Relaxed structures: C18H12N2Se2

Hydrostatic pressure was applied to C18H12N2Se2. The atoms and the lattice relaxed at each pressure.

C18H12N2Se2 (P-1), relaxed in rVV10:
{"group": "P-1", "cell": {"a": 3.512, "b": 8.071, "c": 12.997, "alpha": 81.94, "beta": 84.76, "gamma": 79.3}, "sites": [["C", "2i", 0.2216, 0.0765, 0.6075], ["C", "2i", 0.2358, 0.2395, 0.5555], ["C", "2i", 0.2628, 0.0413, 0.7142], ["C", "2i", 0.2904, 0.3679, 0.6119], ["C", "2i", 0.3233, 0.169, 0.7715], ["C", "2i", 0.3356, 0.3334, 0.7185], ["C", "2i", 0.3516, 0.1979, 0.0508], ["C", "2i", 0.3715, 0.1318, 0.8824], ["C", "2i", 0.4956, 0.0206, 0.0523], ["H", "2i", 0.1611, 0.3812, 0.9239], ["H", "2i", 0.1769, 0.9755, 0.5649], ["H", "2i", 0.2058, 0.266, 0.4717], ["H", "2i", 0.2436, 0.9148, 0.7537], ["H", "2i", 0.3028, 0.4954, 0.5725], ["H", "2i", 0.3932, 0.4333, 0.7602], ["N", "2i", 0.2889, 0.2573, 0.947], ["Se", "2i", 0.2389, 0.3429, 0.1525]]}

C18H12N2Se2 (P-1), at 2 GPa, relaxed in rVV10:
{"group": "P-1", "cell": {"a": 3.372, "b": 7.867, "c": 12.664, "alpha": 96.3, "beta": 97.53, "gamma": 98.52}, "sites": [["C", "2i", 0.0242, 0.0348, 0.2886], ["C", "2i", 0.0298, 0.6617, 0.7117], ["C", "2i", 0.088, 0.8308, 0.7676], ["C", "2i", 0.1356, 0.371, 0.3963], ["C", "2i", 0.1846, 0.0682, 0.3968], ["C", "2i", 0.2394, 0.236, 0.4518], ["C", "2i", 0.2541, 0.8668, 0.8802], ["C", "2i", 0.4078, 0.7993, 0.0522], ["C", "2i", 0.4512, 0.0211, 0.9465], ["H", "2i", 0.0095, 0.0959, 0.7531], ["H", "2i", 0.0893, 0.6141, 0.9231], ["H", "2i", 0.127, 0.5563, 0.7519], ["H", "2i", 0.1779, 0.5026, 0.4375], ["H", "2i", 0.2659, 0.9615, 0.4379], ["H", "2i", 0.36, 0.261, 0.5374], ["N", "2i", 0.2406, 0.7393, 0.9463], ["Se", "2i", 0.3982, 0.6509, 0.1562]]}

C18H12N2Se2 (P-1), at 2 GPa, relaxed in r2SCAN+D3(BJ):
{"group": "P-1", "cell": {"a": 3.344, "b": 7.843, "c": 12.615, "alpha": 96.32, "beta": 97.44, "gamma": 98.62}, "sites": [["C", "2i", 0.0248, 0.0351, 0.2879], ["C", "2i", 0.0304, 0.6623, 0.7127], ["C", "2i", 0.0872, 0.831, 0.7681], ["C", "2i", 0.1325, 0.3704, 0.3952], ["C", "2i", 0.1829, 0.0686, 0.3959], ["C", "2i", 0.2352, 0.2359, 0.4507], ["C", "2i", 0.2537, 0.8671, 0.8804], ["C", "2i", 0.4092, 0.799, 0.0516], ["C", "2i", 0.4505, 0.0212, 0.9467], ["H", "2i", 0.0076, 0.0948, 0.7541], ["H", "2i", 0.0927, 0.6152, 0.9227], ["H", "2i", 0.1268, 0.5576, 0.753], ["H", "2i", 0.1735, 0.5015, 0.4364], ["H", "2i", 0.2647, 0.9626, 0.4372], ["H", "2i", 0.3535, 0.2608, 0.5362], ["N", "2i", 0.2419, 0.74, 0.9459], ["Se", "2i", 0.4011, 0.6512, 0.1536]]}

C18H12N2Se2 (P-1), at 4 GPa, relaxed in rVV10:
{"group": "P-1", "cell": {"a": 3.294, "b": 7.745, "c": 12.362, "alpha": 97.19, "beta": 95.57, "gamma": 97.03}, "sites": [["C", "2i", 0.0187, 0.6579, 0.7086], ["C", "2i", 0.0193, 0.0323, 0.2905], ["C", "2i", 0.0878, 0.8298, 0.7654], ["C", "2i", 0.1549, 0.3743, 0.3999], ["C", "2i", 0.1889, 0.0653, 0.3991], ["C", "2i", 0.2537, 0.236, 0.4554], ["C", "2i", 0.2564, 0.8656, 0.8789], ["C", "2i", 0.4089, 0.7981, 0.0534], ["C", "2i", 0.452, 0.0211, 0.9457], ["H", "2i", 0.0254, 0.1011, 0.7518], ["H", "2i", 0.0911, 0.6116, 0.9229], ["H", "2i", 0.1146, 0.5494, 0.748], ["H", "2i", 0.2058, 0.5084, 0.4414], ["H", "2i", 0.2669, 0.9556, 0.4397], ["H", "2i", 0.3774, 0.2606, 0.5419], ["N", "2i", 0.2428, 0.7374, 0.9461], ["Se", "2i", 0.3988, 0.6481, 0.1587]]}

C18H12N2Se2 (P-1), at 4 GPa, relaxed in r2SCAN+D3(BJ):
{"group": "P-1", "cell": {"a": 3.264, "b": 7.719, "c": 12.306, "alpha": 97.18, "beta": 95.5, "gamma": 97.14}, "sites": [["C", "2i", 0.0189, 0.6585, 0.7092], ["C", "2i", 0.02, 0.0324, 0.2899], ["C", "2i", 0.0873, 0.8301, 0.7657], ["C", "2i", 0.1532, 0.3736, 0.3992], ["C", "2i", 0.188, 0.0654, 0.3985], ["C", "2i", 0.2512, 0.2356, 0.4547], ["C", "2i", 0.2562, 0.8659, 0.879], ["C", "2i", 0.4096, 0.7978, 0.0529], ["C", "2i", 0.4516, 0.0213, 0.9458], ["H", "2i", 0.0235, 0.1004, 0.7528], ["H", "2i", 0.0941, 0.6126, 0.9225], ["H", "2i", 0.1144, 0.5507, 0.7488], ["H", "2i", 0.2036, 0.5071, 0.4409], ["H", "2i", 0.2667, 0.9563, 0.4392], ["H", "2i", 0.3733, 0.2602, 0.5411], ["N", "2i", 0.2438, 0.738, 0.9457], ["Se", "2i", 0.4, 0.6483, 0.1563]]}

C18H12N2Se2 (P-1), at 6 GPa, relaxed in rVV10:
{"group": "P-1", "cell": {"a": 3.241, "b": 7.66, "c": 12.135, "alpha": 97.72, "beta": 94.14, "gamma": 96.18}, "sites": [["C", "2i", 0.0133, 0.6553, 0.7064], ["C", "2i", 0.0159, 0.031, 0.2918], ["C", "2i", 0.0889, 0.8288, 0.7638], ["C", "2i", 0.1669, 0.3764, 0.4023], ["C", "2i", 0.1927, 0.0636, 0.4006], ["C", "2i", 0.2591, 0.8644, 0.878], ["C", "2i", 0.263, 0.236, 0.4579], ["C", "2i", 0.4101, 0.7972, 0.0546], ["C", "2i", 0.4527, 0.021, 0.945], ["H", "2i", 0.0358, 0.104, 0.7509], ["H", "2i", 0.0933, 0.6092, 0.923], ["H", "2i", 0.1105, 0.5449, 0.7451], ["H", "2i", 0.2234, 0.5119, 0.444], ["H", "2i", 0.2701, 0.9518, 0.4406], ["H", "2i", 0.3886, 0.2603, 0.5453], ["N", "2i", 0.2454, 0.7355, 0.9462], ["Se", "2i", 0.3983, 0.6463, 0.1612]]}

C18H12N2Se2 (P-1), at 6 GPa, relaxed in r2SCAN+D3(BJ):
{"group": "P-1", "cell": {"a": 3.207, "b": 7.633, "c": 12.088, "alpha": 97.72, "beta": 94.13, "gamma": 96.24}, "sites": [["C", "2i", 0.0128, 0.6557, 0.7071], ["C", "2i", 0.0168, 0.0311, 0.2913], ["C", "2i", 0.0878, 0.829, 0.7641], ["C", "2i", 0.1654, 0.376, 0.4017], ["C", "2i", 0.1917, 0.0638, 0.4002], ["C", "2i", 0.2582, 0.8647, 0.8782], ["C", "2i", 0.2604, 0.2359, 0.4573], ["C", "2i", 0.4101, 0.797, 0.054], ["C", "2i", 0.4524, 0.0212, 0.9451], ["H", "2i", 0.034, 0.1033, 0.7517], ["H", "2i", 0.0945, 0.6103, 0.9226], ["H", "2i", 0.109, 0.546, 0.7461], ["H", "2i", 0.2214, 0.511, 0.4435], ["H", "2i", 0.2694, 0.9529, 0.4405], ["H", "2i", 0.3842, 0.2602, 0.5445], ["N", "2i", 0.2453, 0.7363, 0.9458], ["Se", "2i", 0.3998, 0.6465, 0.1587]]}
